Relaxed structures: InGaP2

In InGaP2, every In atom was replaced by B or Al. Each began in the structure of InGaP2, and the atoms and the lattice relaxed within its symmetry.

InGaP2 (P-4m2), relaxed in MS2 (GPAW):
{"group": "P-4m2", "cell": {"a": 4.016, "c": 5.726}, "sites": [["Ga", "1a", 0, 0, 0], ["In", "1c", 0.5, 0.5, 0.5], ["P", "2g", 0, 0.5, 0.231]]}

BGaP2 (P-4m2), relaxed in LDA (Quantum ESPRESSO):
{"group": "P-4m2", "cell": {"a": 3.447, "c": 5.091}, "sites": [["B", "1c", 0.5, 0.5, 0.5], ["Ga", "1a", 0, 0, 0], ["P", "2g", 0, 0.5, 0.2907]]}

BGaP2 (P-4m2), relaxed in MS2 (GPAW):
{"group": "P-4m2", "cell": {"a": 3.49, "c": 5.191}, "sites": [["B", "1c", 0.5, 0.5, 0.5], ["Ga", "1a", 0, 0, 0], ["P", "2g", 0, 0.5, 0.2924]]}
